Relaxed structures: SrAu2O4

One point defect at a time was put into SrAu2O4: Sr vacancy; Au vacancy; O interstitial. The perfect cell has 28 atoms. Its lattice was held, and the atoms relaxed.

SrAu2O4 (I41/a), relaxed in PBEsol:
{"group": "I4_1/a", "origin": 2, "cell": {"a": 6.177, "c": 10.149}, "sites": [["Au", "8d", 0, 0, 0.5], ["O", "16f", 0.1519, 0.0318, 0.3268], ["Sr", "4a", 0, 0.25, 0.125]]}

A neutral Sr vacancy in SrAu2O4 (I41/a), 28-atom cell, spin-polarized, relaxed in PBEsol:
{"group": "P-4", "cell": {"a": 6.177, "c": 10.149}, "sites": [["Au", "4h", 0.0011, 0.7468, 0.8757], ["Au", "4h", 0.2519, 0.4945, 0.625], ["O", "4h", 0.1537, 0.2809, 0.0477], ["O", "4h", 0.1586, 0.767, 0.7073], ["O", "4h", 0.2247, 0.637, 0.4523], ["O", "4h", 0.2814, 0.345, 0.7983], ["Sr", "1c", 0.5, 0.5, 0], ["Sr", "2g", 0, 0.5, 0.2597]]}

A neutral Au vacancy in SrAu2O4 (I41/a), 28-atom cell, spin-polarized, relaxed in PBEsol:
27
Lattice="0 6.1772 0 6.1772 0 0 0 0 -10.1488" pbc="T T T"
Sr 0.026 0.036 -10.113
O 1.122 2.296 -9.691
O 4.786 4 -9.678
Au 3.089 4.633 -8.88
O 5.055 0.792 -8.07
O 1.391 5.266 -8.083
Sr 6.151 3.053 -7.648
O 2.044 1.78 -7.064
O 4.022 4.43 -7.135
Au 1.555 0.06 -6.354
Au 4.655 6.157 -6.363
O 5.23 1.722 -5.559
O 0.949 4.489 -5.561
Sr 3.068 3.083 -5.104
O 1.741 0.922 -4.558
O 4.429 5.239 -4.587
Au 0 1.544 -3.806
Au 0 4.633 -3.806
O 4.437 2.167 -3.054
O 1.748 4.027 -3.025
Sr 3.11 0.005 -2.508
O 0.947 1.366 -2.052
O 5.228 4.777 -2.051
Au 4.622 3.028 -1.258
Au 1.523 3.108 -1.248
O 4.133 1.309 -0.547
O 2.155 4.836 -0.476

A neutral O interstitial in SrAu2O4 (I41/a), 28-atom cell, relaxed in PBEsol:
29
Lattice="0 6.1772 0 6.1772 0 0 0 0 -10.1488" pbc="T T T"
Sr 0.003 6.161 -10.145
O 4.796 4.018 -9.667
O 1.356 2.179 -9.639
Au 3.088 1.512 -8.902
Au 3.055 4.584 -8.875
O 4.791 0.769 -8.18
O 1.32 5.241 -8.084
Sr 0 3.093 -7.716
O 2.132 1.736 -7.156
O 4.007 4.231 -7.151
Au 4.494 6.013 -6.434
Au 1.543 0.022 -6.333
O 4.571 1.662 -5.772
O 0.869 4.496 -5.568
O 5.852 2.107 -5.486
Sr 2.933 3.207 -5.026
O 4.384 5.213 -4.586
O 1.897 0.914 -4.549
Au 6.144 4.68 -3.796
Au 0.217 1.581 -3.692
O 4.583 2.154 -3.027
O 1.713 4.092 -2.987
Sr 3.153 0.019 -2.522
O 5.237 4.84 -2.028
O 1.023 1.294 -1.911
Au 4.649 3.086 -1.272
Au 1.551 3.111 -1.233
O 4.045 1.341 -0.507
O 2.138 4.863 -0.479
